Relaxed structures: Cs2PdC2

Hydrostatic pressure was applied to Cs2PdC2. The atoms and the lattice relaxed at each pressure.

Cs2PdC2 (P-3m1), at 0.5 GPa, relaxed in PBE (Quantum ESPRESSO):
{"group": "P-3m1", "cell": {"a": 5.68, "c": 5.299}, "sites": [["C", "2c", 0, 0, 0.3802], ["Cs", "2d", "1/3", "2/3", 0.2729], ["Pd", "1a", 0, 0, 0]]}

Cs2PdC2 (P-3m1), at 1 GPa, relaxed in PBE (Quantum ESPRESSO):
{"group": "P-3m1", "cell": {"a": 5.627, "c": 5.291}, "sites": [["C", "2c", 0, 0, 0.3801], ["Cs", "2d", "1/3", "2/3", 0.2727], ["Pd", "1a", 0, 0, 0]]}

Cs2PdC2 (P-3m1), at 2 GPa, relaxed in PBE (Quantum ESPRESSO):
{"group": "P-3m1", "cell": {"a": 5.536, "c": 5.277}, "sites": [["C", "2c", 0, 0, 0.38], ["Cs", "2d", "1/3", "2/3", 0.2723], ["Pd", "1a", 0, 0, 0]]}
